Orthorhombic BaCr3O7 from first principles

The starting structure is that of SrV3O7 (Pmmn), with V replaced by Cr, and Sr replaced by Ba.

Method
VASP relaxed the atoms and the lattice in PBE+U, with PBE PAW potentials (O, Cr_pv, Ba_sv_GW), a 520 eV cutoff, Gaussian smearing of 0.05 eV, U = 3.7 eV on Cr d and 4×2×4 k-points along the computed cell's own vectors. r2SCAN was run once at that geometry, with no U, from the same starting spins. Its potential for Cr has the 3p shell in the core. The spins are collinear and spin–orbit coupling is left out, so no moment has an orbital part. An atom's moment is the part within a sphere round it, so the atoms' moments needn't add up to the cell's. In a test, such moments on V to Ni lay typically 0.2 to 0.4 μB from measured ordered moments. In a test, a search of spin orders like the one below ended with antiparallel spins for three in four known antiferromagnets, and with parallel ones for seven in eight ferromagnets.

Computing times, on virtual CPUs of a shared Intel Xeon server
Method | k-points | Work | Runs | Total CPU time
PBE+U (VASP) | 4×2×4 | 1 cell of 22 atoms, relaxed | 12 | 11 h
r2SCAN (VASP) | 4×2×4 | 1 cell of 22 atoms, fixed geometry | 1 | 1.9 h
A total includes any relaxation, mostly from another method's geometry, and further runs for band edges, spin states, other properties or references, whose cells and meshes can differ.

A machine-learned potential finds that the relaxed structure, once disturbed, distorts and gains about 18 meV per atom or more. The PBE+U formation energy is against the pure elements, each relaxed by the same method but with no U on Cr. It includes the fitted corrections of Wang et al. (2021) that the Materials Project uses: −0.687 eV for each O and −1.999 eV for each Cr. In a test on known compounds, such values lay typically 0.05 eV per atom from measured enthalpies, and over 0.18 in one case of ten. It doesn't show whether the crystal is stable against other compounds.

Structure
The crystal is orthorhombic, Pmmn (No. 59, origin choice 1), with a = 5.395 Å, b = 10.692 Å, c = 5.792 Å. These and the sites are of the conventional cell, and the computed one has 22 atoms.

Element | Site | Position | Spin moment in PBE+U (μB) | Spin moment in r2SCAN (μB)
O | 2b | 0, 1/2, 0.3638 | −0.21 | −0.09
O | 4e | 0, 0.2125, 0.6210 | −0.15 | −0.12
O | 8g | 0.2627, 0.1304, 0.0329 | −0.05 | −0.05
Cr | 2b | 0, 1/2, 0.0707 | 2.38 | 2.30
Cr | 4e | 0, 0.2364, 0.9054 | 2.14 | 2.02
Ba | 2a | 0, 0, 0.4004 | 0.01 | 0.01

Results
Property | Method and value
Net spin moment of the 22-atom cell | PBE+U gives 12.00 μB, r2SCAN gives 12.00 μB
Formation energy | PBE+U gives −2.158 eV/atom
Volume | PBE+U gives 15.19 Å³ per atom

In PBE+U the state given has parallel spins, and a gap at the computed k-points. Its spins started with sizes of 4 μB on Cr. The crystal was first relaxed from a start with parallel spins, and two other patterns of signs were then tried at that geometry. The first state is the one given. The nearest other had antiparallel spins that cancel, and lay 24 meV per atom of Cr above it. An order that wasn't tried may lie lower. The relaxation kept the symmetry of the atoms and their starting spins. Any distortions of under 0.02 Å were then averaged out.